LiHfRhPb (F-43m)

LiHfRhPb was derived from LiHfRhSi (F-43m) by replacing Si by Pb.

VASP relaxed the cell in r2SCAN, with PBE PAW potentials (Li_sv, Rh_pv, Hf_pv, Pb_d), a 520 eV cutoff, Gaussian smearing of 0.02 eV. That geometry also served for the hybrid HSE06 (VASP).

Computing times, on virtual CPUs of a shared Intel Xeon server
Method | k-points | One run
r2SCAN (VASP) | 8×8×8 | not given
SCAN (VASP) | 8×8×8 | not given
TM (VASP) | 8×8×8 | not given
B1WC (VASP) | 4×4×4 | not given
HSE06 (VASP) | 4×4×4 | not given
PBEsol+DMFT (w2dynamics) | 16×16×16 | 3.7 min on 8 CPUs
One run is the wall time to compute the 4-atom cell from scratch, at fixed geometry with those k-points, plus any analysis of its bands, orbitals and charges, which differs between methods. DMFT's k-points and times are for primitive cells, which can have fewer atoms, and one run covers its bands and all the iterations of its loop.

Spin-orbit coupling is left out of the gap, though the crystal holds Pb. A mobility here is the drift mobility that phonons alone allow, with no impurities, defects or alloy disorder; a Hall mobility can be 0.6 to 2 times that. It is from the Boltzmann equation at the r2SCAN geometry, with bands fitted to a separate HSE06 run and spin–orbit coupling added. The phonons and couplings are PBEsol's, as the program for them takes no meta-GGA. The phonons are adjusted to match the speeds of sound and zone-centre vibrations of r2SCAN (VASP), and PBEsol's permittivity is lowered by a rule tuned to measured ones. In tests with r2SCAN the mobility was 0.7 to 1.2 times the highest measured one for the purest crystals (Si, Ge, GaAs and InP). Across 33 crystals this ratio was typically 1.3, as it was with PBEsol, and between 0.8 and 5 in four cases out of five. A change of under about 10% can be numerical. For holes, two kinds of valley lie so close in energy that HSE06's usual error could change the mobility greatly.

The crystal is cubic, F-43m (No. 216), with a = 6.485 Å. Its sites are Li 4a (0, 0, 0); Pb 4d (1/4, 1/4, 3/4); Rh 4b (0, 0, 1/2); Hf 4c (1/4, 1/4, 1/4).

Property | r2SCAN | HSE06
Band gap (eV) | 1.35 | 1.59
Formation energy (eV/atom) | −0.553 | n/a
Volume per atom (Å³) | 17.05 | n/a
Electron mobility at 300 K (mean over directions), in cm²/(V s) | 12.3 | n/a

In r2SCAN the gap is indirect; the valence edge is mainly Hf d; the conduction edge is mainly Rh d and Hf d. Dynamical mean-field theory (PBEsol+DMFT in w2dynamics; U = 4.5 eV and J = 0.67 eV on Rh d) describes the paramagnet at 600 K. Such results depend on U and J, and a gap is typically 0.6 eV off. The paramagnet is an insulator, whose states are 24% Rh d just below the gap and 26% just above. It has a gap of about 1.1 eV and no large unscreened d moment.

At 0 K, r2SCAN finds no imaginary vibration at the zone centre.